Relaxed structures from a DFT study of interstitial Cl in GeTe (R3m)

They can include metastable forms and reference structures, such as a clean host or a free molecule. Learned potentials proposed many of the starting structures, and made any amorphous part.

A periodic cell (1 Cl, 25 Ge and 25 Te atoms, charge +2, atomic moments summing to 0.6 μB), relaxed in HSE06:
51
Lattice="0 0 -10.8076 10.4285 6.0209 -3.6025 0 -12.0418 -3.6025" pbc="T T T"
Te 8.356 -7.213 -16.532
Ge 6.299 -8.402 -14.568
Ge 6.287 -1.242 -14.417
Ge 10.396 -1.227 -14.435
Ge 8.151 -4.914 -14.319
Te 0.009 -9.565 -13.064
Te 2.049 -6.052 -13.018
Te 6.059 -6.023 -13.002
Te 4.134 -2.402 -13.029
Te 6.259 1.219 -12.971
Te 8.348 -2.46 -12.933
Te 9.614 -6.459 -12.422
Ge 4.186 -0.107 -11.005
Ge 2.113 -3.648 -10.855
Ge 6.222 -3.631 -10.861
Ge 8.277 -0.075 -10.888
Ge 2.897 -10.355 -10.812
Ge 4.145 -7.103 -10.85
Ge 10.362 -3.685 -10.825
Ge 10.222 3.518 -10.715
Ge 8.318 -7.232 -10.29
Te 4.184 2.406 -9.57
Te 2.173 -1.26 -9.528
Te 0.005 -4.801 -9.363
Te 6.219 -1.222 -9.409
Te 10.41 -1.23 -9.408
Te 8.236 2.25 -9.391
Te 6.181 -8.465 -9.278
Te 2.148 -8.257 -9.284
Te 4.211 -4.799 -9.32
Te 8.298 -4.746 -9.217
Ge 10.398 1.179 -7.271
Ge 4.147 -9.644 -7.165
Ge 2.053 -5.967 -7.201
Ge 6.254 -6.019 -7.198
Ge 4.134 -2.396 -7.234
Ge 8.346 -2.39 -7.213
Ge 6.369 1.13 -7.241
Cl 1.044 0.413 -6.936
Te 4.173 -7.221 -5.756
Te 2.048 -10.854 -5.725
Te 2.027 -3.559 -5.737
Te 6.254 -3.6 -5.747
Te 4.38 0.007 -5.686
Te 8.389 0.029 -5.714
Ge 2.007 -8.402 -3.766
Ge 4.062 -4.847 -3.699
Ge 1.985 -1.222 -3.628
Ge 8.339 2.423 -3.612
Te 0.033 -2.476 -2.025
Ge 0.053 0.022 -0.037

A periodic cell (1 Cl, 25 Ge and 25 Te atoms, charge +1), relaxed in HSE06:
51
Lattice="0 0 -10.8076 10.4285 6.0209 -3.6025 0 -12.0418 -3.6025" pbc="T T T"
Te 8.409 -7.183 -16.572
Ge 6.312 -8.383 -14.641
Ge 10.398 -1.221 -14.418
Ge 8.163 -4.907 -14.294
Te 0.104 -9.578 -12.995
Te 2.066 -6.035 -12.998
Te 6.054 -6.012 -13.007
Te 4.132 -2.381 -13.032
Te 8.313 -2.433 -12.952
Te 6.264 1.23 -12.978
Te 9.548 -6.495 -12.362
Ge 2.654 -10.404 -11.11
Ge 4.219 -0.064 -10.992
Ge 6.221 -3.636 -10.856
Ge 8.292 -0.091 -10.867
Ge 4.123 -7.131 -10.837
Ge 10.369 -3.678 -10.845
Ge 2.122 -3.621 -10.833
Ge 0.108 0.046 -10.847
Ge 10.211 3.498 -10.691
Ge 8.293 -7.238 -10.209
Te 4.318 2.47 -9.638
Te 2.217 -1.204 -9.492
Te 6.243 -1.229 -9.375
Te 10.426 -1.242 -9.389
Te 8.23 2.226 -9.393
Te 2.128 -8.355 -9.335
Te 0.012 -4.783 -9.345
Te 4.211 -4.8 -9.32
Te 6.165 -8.474 -9.235
Te 8.308 -4.734 -9.197
Ge 10.397 1.183 -7.274
Ge 2.047 -5.99 -7.223
Ge 6.275 -6.019 -7.205
Ge 4.142 -2.373 -7.215
Ge 8.369 -2.392 -7.172
Ge 6.325 1.126 -7.234
Cl 0.977 0.229 -6.798
Te 4.192 -7.222 -5.766
Te 4.272 0.072 -5.766
Te 2.051 -10.853 -5.729
Te 2.03 -3.588 -5.746
Te 6.275 -3.602 -5.728
Te 8.39 0.027 -5.714
Ge 2.077 -8.402 -3.74
Ge 4.066 -4.827 -3.691
Ge 6.243 -1.205 -3.672
Ge 1.977 -1.211 -3.643
Ge 4.138 2.387 -3.588
Ge 8.346 2.444 -3.606
Te 0.042 -2.478 -2.005

A periodic cell (1 Cl, 25 Ge and 25 Te atoms, atomic moments summing to 0.7 μB), relaxed in HSE06:
51
Lattice="0 0 -10.8076 10.4285 6.0209 -3.6025 0 -12.0418 -3.6025" pbc="T T T"
Te 10.394 -3.641 -16.566
Ge 8.32 -4.811 -14.529
Ge 2.029 -8.528 -14.398
Ge 4.279 -4.779 -14.445
Te 10.33 1.273 -13.116
Te 6.293 -6.024 -12.995
Te 10.394 -5.983 -13.039
Te 4.199 -2.413 -12.993
Te 8.389 -2.404 -13.018
Te 6.289 1.122 -13.043
Te 8.373 4.832 -13.015
Te 2.08 -6.048 -12.914
Ge 4.168 -7.252 -10.953
Ge 6.278 -3.621 -11.005
Ge 0.023 -7.235 -10.935
Ge 10.374 -3.658 -10.886
Ge 2.076 -3.638 -10.95
Ge 8.285 -0.052 -10.889
Ge 4.129 -0.029 -10.901
Ge 10.361 3.605 -10.902
Ge 6.277 3.539 -10.835
Te 4.286 -4.772 -9.584
Te 2.118 -8.583 -9.521
Te 2.09 -1.248 -9.452
Te 8.346 -4.851 -9.416
Te 6.243 -1.217 -9.416
Te 4.188 2.362 -9.396
Te 8.471 2.329 -9.322
Te 10.162 -1.373 -9.211
Cl 2.212 -5.975 -7.67
Ge 6.28 -6.067 -7.304
Ge 8.311 -2.452 -7.322
Ge 4.156 -2.401 -7.298
Ge 2.067 1.171 -7.35
Ge 6.245 1.162 -7.292
Ge 8.317 4.763 -7.3
Ge 10.333 1.169 -7.188
Te 6.242 3.605 -5.85
Te 8.318 -0.05 -5.755
Te 4.218 -0.012 -5.809
Te 10.414 3.621 -5.794
Te 2.096 -10.715 -5.721
Te 6.164 -3.69 -5.739
Te 4.552 -7.49 -5.65
Te 2.061 -3.191 -5.645
Ge 2.17 -6.002 -5.405
Ge 6.265 -1.267 -3.719
Ge 4.145 2.322 -3.698
Ge 8.325 2.369 -3.745
Ge 10.404 5.996 -3.691
Ge 2.05 -1.182 -3.631

A periodic cell (1 Cl, 25 Ge and 25 Te atoms, charge -1), relaxed in HSE06:
51
Lattice="0 0 -10.8076 10.4285 6.0209 -3.6025 0 -12.0418 -3.6025" pbc="T T T"
Ge 6.247 -8.396 -14.505
Ge 8.328 -4.832 -14.517
Te 0.012 -9.613 -13.085
Te 2.103 -6.057 -13.056
Te 8.438 4.853 -13.013
Te 6.297 -5.87 -12.941
Te 3.804 -2.636 -12.901
Te 8.757 -2.562 -12.872
Te 10.338 1.136 -12.901
Te 6.35 1.622 -12.89
Ge 6.263 -1.202 -12.504
Ge 8.312 -7.228 -10.959
Ge 2.066 -3.641 -10.977
Ge 0.07 -7.252 -10.908
Ge 4.181 -7.228 -10.925
Ge 8.507 0.079 -10.894
Ge 6.221 -3.665 -10.802
Ge 4.118 -0.03 -10.803
Te 2.18 -8.393 -9.411
Te 4.167 -4.83 -9.388
Te 8.381 -4.817 -9.436
Te 2.086 -1.231 -9.387
Te 4.205 2.42 -9.439
Te 8.378 2.436 -9.396
Te 6.275 -1.212 -9.221
Ge 6.258 -6.047 -7.373
Ge 4.219 -2.402 -7.355
Ge 8.326 -2.417 -7.361
Ge 2.081 1.195 -7.373
Ge 6.262 1.171 -7.353
Ge 10.414 1.183 -7.397
Ge 0.037 -9.687 -7.295
Ge 2.073 -6.013 -7.318
Ge 0.008 -2.444 -7.318
Te 4.167 -7.213 -5.862
Te 6.289 -3.765 -5.941
Te 0.024 -0.034 -5.861
Te 8.439 0.036 -5.914
Te 4.072 0.075 -5.936
Te 6.292 3.596 -5.881
Te 10.425 3.625 -5.851
Te 0.05 -7.23 -5.793
Te 2.134 -3.595 -5.795
Cl 6.281 -1.218 -4.002
Ge 2.08 -8.481 -3.755
Ge 4.097 -4.881 -3.745
Ge 2.01 -1.258 -3.743
Ge 4.16 2.371 -3.711
Ge 8.376 2.458 -3.719
Te 2.257 1.132 -2.125
Ge 0.016 -0.008 -0.112

A periodic cell (1 Cl, 25 Ge and 25 Te atoms, charge +3), relaxed in HSE06:
51
Lattice="0 0 -10.8076 10.4285 6.0209 -3.6025 0 -12.0418 -3.6025" pbc="T T T"
Ge 6.287 -8.384 -14.528
Ge 10.314 -1.321 -14.533
Ge 8.146 -4.693 -14.177
Te 0.02 -9.642 -12.962
Te 4.092 -2.316 -13.038
Te 8.172 -2.213 -12.988
Te 6.295 1.277 -12.96
Te 8.388 4.824 -12.958
Te 2.061 -6.026 -12.932
Te 6.083 -6.009 -12.898
Te 9.596 -5.271 -11.564
Ge 4.269 -7.19 -10.868
Ge 2.105 -3.749 -10.9
Ge 4.294 -0.041 -10.906
Ge 6.149 -3.661 -10.801
Ge 8.283 -0.026 -10.84
Te 2.047 -8.546 -9.47
Te 2.169 -1.221 -9.508
Te 0.028 -4.871 -9.423
Te 4.246 2.448 -9.438
Te 8.377 2.443 -9.41
Te 8.074 -4.943 -9.263
Te 4.15 -4.841 -9.33
Te 6.283 -1.223 -9.336
Ge 2.331 1.1 -7.633
Ge 0.041 -2.679 -7.508
Ge 0.754 -9.247 -7.252
Ge 2.126 -5.97 -7.277
Ge 6.245 1.114 -7.284
Ge 4.186 -2.45 -7.225
Ge 8.34 -2.438 -7.209
Ge 10.421 1.164 -7.198
Ge 8.248 4.429 -7.189
Ge 6.242 -6.071 -7.145
Cl 0.548 -0.201 -6.619
Te 2.088 -3.63 -5.792
Te 4.164 0.011 -5.831
Te 8.333 -0.017 -5.766
Te 4.191 -7.194 -5.709
Te 0.031 -7.114 -5.748
Te 6.3 -3.628 -5.667
Te 6.187 3.517 -5.687
Te 10.418 3.581 -5.712
Ge 2.027 -1.168 -3.662
Ge 6.169 -1.12 -3.725
Ge 10.426 5.996 -3.67
Ge 2.074 -8.45 -3.609
Ge 4.073 -4.825 -3.643
Ge 4.284 2.443 -3.612
Ge 8.378 2.451 -3.647
Te 2.28 1.245 -2.093

A periodic cell (1 Cl, 25 Ge and 25 Te atoms, charge +2, atomic moments summing to 0.7 μB), relaxed in DD-RSH-CAM:
51
Lattice="0 0 -10.8076 10.4285 6.0209 -3.6025 0 -12.0418 -3.6025" pbc="T T T"
Te 8.364 -7.206 -16.526
Ge 6.303 -8.4 -14.581
Ge 10.387 -1.232 -14.438
Ge 8.148 -4.908 -14.315
Te 0.025 -9.564 -13.049
Te 2.055 -6.053 -13.011
Te 6.061 -6.019 -12.989
Te 4.141 -2.398 -13.03
Te 6.263 1.221 -12.969
Te 8.342 -2.453 -12.925
Te 9.622 -6.442 -12.418
Ge 4.2 -0.102 -11.022
Ge 2.111 -3.651 -10.87
Ge 6.223 -3.634 -10.856
Ge 8.28 -0.074 -10.882
Ge 2.868 -10.364 -10.846
Ge 4.143 -7.115 -10.848
Ge 10.355 -3.693 -10.829
Ge 10.217 3.517 -10.707
Ge 8.302 -7.239 -10.308
Te 4.202 2.411 -9.584
Te 2.189 -1.257 -9.537
Te 0.01 -4.796 -9.36
Te 6.223 -1.215 -9.399
Te 10.415 -1.227 -9.404
Te 8.24 2.254 -9.376
Te 2.13 -8.273 -9.282
Te 4.214 -4.805 -9.316
Te 6.171 -8.467 -9.248
Te 8.292 -4.753 -9.207
Ge 10.396 1.18 -7.271
Ge 4.146 -9.644 -7.175
Ge 2.049 -5.968 -7.209
Ge 6.256 -6.01 -7.204
Ge 4.128 -2.395 -7.239
Ge 8.353 -2.392 -7.214
Ge 6.359 1.139 -7.238
Cl 1.058 0.37 -6.937
Te 4.176 -7.216 -5.751
Te 2.049 -10.857 -5.72
Te 2.025 -3.556 -5.731
Te 6.257 -3.592 -5.742
Te 4.366 0.013 -5.687
Te 8.386 0.035 -5.707
Ge 2.019 -8.404 -3.768
Ge 4.061 -4.848 -3.697
Ge 1.976 -1.228 -3.632
Ge 6.283 -1.24 -3.627
Ge 8.345 2.426 -3.618
Te 0.024 -2.478 -2.02
Ge 0.059 0.024 -0.047

A periodic cell (1 Cl, 25 Ge and 25 Te atoms, charge +1), relaxed in DD-RSH-CAM:
51
Lattice="0 0 -10.8076 10.4285 6.0209 -3.6025 0 -12.0418 -3.6025" pbc="T T T"
Te 8.417 -7.179 -16.563
Ge 6.315 -8.377 -14.647
Ge 10.39 -1.223 -14.418
Ge 8.165 -4.896 -14.307
Te 0.111 -9.581 -12.981
Te 2.065 -6.037 -12.989
Te 6.073 -6.013 -12.987
Te 4.138 -2.379 -13.031
Te 6.264 1.23 -12.976
Te 8.312 -2.429 -12.939
Te 9.579 -6.461 -12.372
Ge 2.639 -10.395 -11.117
Ge 4.233 -0.065 -11.009
Ge 6.224 -3.64 -10.851
Ge 8.289 -0.083 -10.858
Ge 4.12 -7.143 -10.835
Ge 10.366 -3.679 -10.849
Ge 2.122 -3.634 -10.848
Ge 10.204 3.502 -10.689
Ge 8.271 -7.25 -10.251
Te 4.321 2.468 -9.63
Te 2.228 -1.211 -9.519
Te 6.248 -1.226 -9.358
Te 8.233 2.246 -9.368
Te 2.112 -8.364 -9.32
Te 0.014 -4.784 -9.343
Te 4.211 -4.809 -9.314
Te 6.151 -8.477 -9.208
Te 8.302 -4.744 -9.194
Ge 10.394 1.189 -7.275
Ge 2.043 -5.984 -7.225
Ge 6.279 -6.017 -7.208
Ge 4.128 -2.372 -7.223
Ge 8.366 -2.393 -7.176
Ge 6.323 1.132 -7.227
Cl 1.005 0.176 -6.847
Te 0.001 -7.257 -5.778
Te 4.193 -7.22 -5.76
Te 4.265 0.069 -5.756
Te 2.052 -10.856 -5.723
Te 2.025 -3.586 -5.734
Te 6.267 -3.595 -5.726
Te 8.389 0.026 -5.702
Ge 2.078 -8.404 -3.74
Ge 4.071 -4.832 -3.686
Ge 6.246 -1.203 -3.687
Ge 1.97 -1.211 -3.649
Ge 4.137 2.388 -3.594
Ge 8.348 2.452 -3.612
Te 0.031 -2.477 -2.006
Ge 0.11 0.051 -0.052

A periodic cell (1 Cl, 25 Ge and 25 Te atoms, atomic moments summing to 0.8 μB), relaxed in DD-RSH-CAM:
51
Lattice="0 0 -10.8076 10.4285 6.0209 -3.6025 0 -12.0418 -3.6025" pbc="T T T"
Te 8.372 -7.205 -16.614
Te 10.393 -3.634 -16.554
Ge 8.312 -4.819 -14.535
Ge 2.017 -8.517 -14.399
Te 10.324 1.282 -13.097
Te 6.282 -6.031 -12.989
Te 10.398 -5.982 -13.036
Te 4.192 -2.417 -12.987
Te 8.38 -2.408 -12.997
Te 6.292 1.123 -13.04
Te 2.074 -6.052 -12.875
Ge 6.273 -3.624 -11.002
Ge 4.164 -7.253 -10.944
Ge 0.023 -7.233 -10.919
Ge 10.372 -3.658 -10.908
Ge 2.077 -3.639 -10.942
Ge 8.288 -0.052 -10.916
Ge 4.132 -0.026 -10.908
Ge 10.358 3.599 -10.919
Ge 6.278 3.526 -10.836
Te 4.287 -4.774 -9.566
Te 2.12 -8.591 -9.498
Te 8.352 -4.843 -9.414
Te 2.09 -1.241 -9.448
Te 6.259 -1.213 -9.415
Te 4.187 2.369 -9.393
Te 8.476 2.329 -9.32
Te 10.157 -1.373 -9.225
Cl 2.217 -5.974 -7.646
Ge 2.067 1.175 -7.351
Ge 6.29 -6.067 -7.335
Ge 8.304 -2.458 -7.334
Ge 4.161 -2.396 -7.333
Ge 6.243 1.157 -7.297
Ge 8.319 4.764 -7.308
Ge 10.337 1.158 -7.189
Te 4.219 -0.02 -5.806
Te 6.25 3.608 -5.844
Te 10.415 3.619 -5.787
Te 2.1 -10.715 -5.723
Te 4.571 -7.496 -5.678
Te 6.162 -3.691 -5.74
Te 2.067 -3.175 -5.673
Te 8.324 -0.052 -5.746
Ge 2.18 -5.998 -5.361
Ge 6.256 -1.267 -3.727
Ge 4.142 2.32 -3.719
Ge 8.326 2.368 -3.746
Ge 10.396 6.002 -3.697
Ge 4.27 -4.783 -3.643
Ge 2.039 -1.178 -3.635

A periodic cell (1 Cl, 25 Ge and 25 Te atoms, charge -1), relaxed in DD-RSH-CAM:
51
Lattice="0 0 -10.8076 10.4285 6.0209 -3.6025 0 -12.0418 -3.6025" pbc="T T T"
Ge 6.246 -8.395 -14.508
Ge 8.326 -4.833 -14.525
Te 0.014 -9.614 -13.078
Te 2.106 -6.056 -13.05
Te 8.441 4.853 -13.009
Te 6.298 -5.87 -12.938
Te 3.806 -2.636 -12.903
Te 8.758 -2.561 -12.877
Te 10.341 1.141 -12.901
Te 6.35 1.624 -12.894
Ge 6.263 -1.202 -12.493
Ge 8.311 -7.23 -10.964
Ge 2.064 -3.641 -10.982
Ge 0.071 -7.25 -10.917
Ge 4.181 -7.226 -10.929
Ge 8.506 0.077 -10.903
Ge 6.217 -3.663 -10.809
Ge 4.118 -0.033 -10.811
Te 2.181 -8.388 -9.407
Te 4.166 -4.83 -9.378
Te 8.383 -4.817 -9.431
Te 2.085 -1.229 -9.378
Te 4.206 2.422 -9.434
Te 8.377 2.434 -9.389
Te 6.276 -1.212 -9.212
Ge 6.259 -6.048 -7.375
Ge 4.22 -2.401 -7.358
Ge 8.328 -2.418 -7.362
Ge 2.081 1.196 -7.374
Ge 6.262 1.171 -7.356
Ge 10.415 1.182 -7.401
Ge 0.036 -9.689 -7.301
Ge 2.069 -6.014 -7.324
Ge 0.006 -2.446 -7.325
Te 4.163 -7.213 -5.859
Te 6.29 -3.766 -5.935
Te 0.024 -0.039 -5.858
Te 8.438 0.036 -5.909
Te 4.071 0.077 -5.93
Te 6.293 3.595 -5.876
Te 0.05 -7.232 -5.787
Te 2.135 -3.595 -5.79
Te 10.425 3.625 -5.845
Cl 6.285 -1.216 -3.986
Ge 2.079 -8.482 -3.759
Ge 4.097 -4.884 -3.752
Ge 2.008 -1.259 -3.751
Ge 4.159 2.37 -3.72
Ge 8.376 2.46 -3.728
Te 2.255 1.133 -2.126
Ge 0.017 -0.009 -0.116

A periodic cell (1 Cl, 25 Ge and 25 Te atoms, charge +3), relaxed in DD-RSH-CAM:
51
Lattice="0 0 -10.8076 10.4285 6.0209 -3.6025 0 -12.0418 -3.6025" pbc="T T T"
Ge 6.325 -8.33 -14.566
Ge 10.372 -1.347 -14.506
Ge 8.132 -4.739 -14.225
Te 4.248 -9.566 -13.064
Te 0.035 -9.636 -12.959
Te 4.121 -2.317 -13.021
Te 6.26 1.273 -12.995
Te 8.384 4.814 -12.953
Te 2.09 -6.005 -12.918
Te 6.08 -5.99 -12.919
Te 8.237 -2.261 -12.939
Te 9.661 -5.605 -11.915
Ge 10.388 3.235 -11.088
Ge 2.162 -3.707 -10.879
Ge 4.276 -0.041 -10.946
Ge 4.16 -7.237 -10.798
Ge 6.215 -3.65 -10.848
Ge 8.272 -0.009 -10.799
Te 0.049 -4.883 -9.467
Te 2.207 -1.177 -9.495
Te 2.044 -8.525 -9.384
Te 8.325 -4.846 -9.427
Te 4.206 -4.841 -9.313
Te 6.276 -1.227 -9.341
Te 8.34 2.482 -9.348
Ge 2.437 1.295 -7.614
Ge 2.092 -5.991 -7.27
Ge 4.187 -9.612 -7.228
Ge 6.281 -6.025 -7.212
Ge 4.15 -2.433 -7.235
Ge 8.346 -2.427 -7.209
Ge 6.269 1.111 -7.231
Ge 0.311 -9.348 -7.131
Ge 8.257 4.431 -7.074
Cl 0.632 -0.306 -6.773
Te 4.204 -7.168 -5.756
Te 2.054 -3.622 -5.772
Te 4.173 0.037 -5.788
Te 8.363 -0.024 -5.756
Te 2.134 -10.804 -5.672
Te 0.002 -6.996 -5.651
Te 6.273 -3.591 -5.705
Te 6.135 3.5 -5.599
Ge 4.083 -4.828 -3.668
Ge 6.209 -1.153 -3.716
Ge 8.355 2.455 -3.651
Ge 2.055 -8.438 -3.626
Ge 0.026 -4.842 -3.585
Ge 2.01 -1.17 -3.613
Te 0.013 -2.423 -2.035
Ge 0.062 -0.006 -0.065

A periodic cell (25 Ge and 25 Te atoms), relaxed in HSE06:
50
Lattice="0 0 -10.8076 10.4285 6.0209 -3.6025 0 -12.0418 -3.6025" pbc="T T T"
Te 8.359 -7.203 -16.563
Ge 6.237 -8.434 -14.441
Ge 8.324 -4.826 -14.441
Ge 10.412 -1.206 -14.444
Te 0.009 -9.619 -12.957
Te 4.182 -9.617 -12.958
Te 2.095 -6.005 -12.962
Te 6.269 -6.005 -12.958
Te 4.18 -2.391 -12.956
Te 8.349 -2.398 -12.962
Te 6.271 1.221 -12.957
Ge 8.337 0.004 -10.853
Ge 2.072 -10.842 -10.845
Ge 4.163 -7.215 -10.842
Ge 8.324 -7.221 -10.847
Ge 2.076 -3.607 -10.848
Ge 6.244 -3.61 -10.849
Ge 4.163 0.002 -10.844
Ge 10.422 3.605 -10.849
Te 0.013 -12.027 -9.352
Te 2.1 -8.416 -9.351
Te 6.267 -8.413 -9.358
Te 0.019 -4.799 -9.359
Te 4.183 -4.795 -9.36
Te 8.358 -4.796 -9.362
Te 2.097 -1.186 -9.357
Te 6.275 -1.186 -9.356
Te 8.357 2.418 -9.361
Ge 0.013 -9.623 -7.258
Ge 6.246 -6.016 -7.251
Ge 4.159 -9.638 -7.24
Ge 2.076 -6.022 -7.241
Ge 10.415 -6.02 -7.244
Ge 4.163 -2.405 -7.24
Ge 8.327 -2.404 -7.24
Ge 6.252 1.211 -7.247
Ge 10.42 1.21 -7.248
Te 0.018 -7.207 -5.755
Te 4.193 -7.211 -5.755
Te 2.1 -3.597 -5.754
Te 6.277 -3.594 -5.75
Te 4.193 0.022 -5.754
Te 8.357 0.021 -5.759
Te 2.111 -10.822 -5.75
Ge 2.063 -8.431 -3.639
Ge 4.15 -4.82 -3.637
Ge 2.076 -1.202 -3.645
Ge 6.237 -1.196 -3.64
Ge 8.331 2.408 -3.639
Te 0.015 -2.389 -2.151
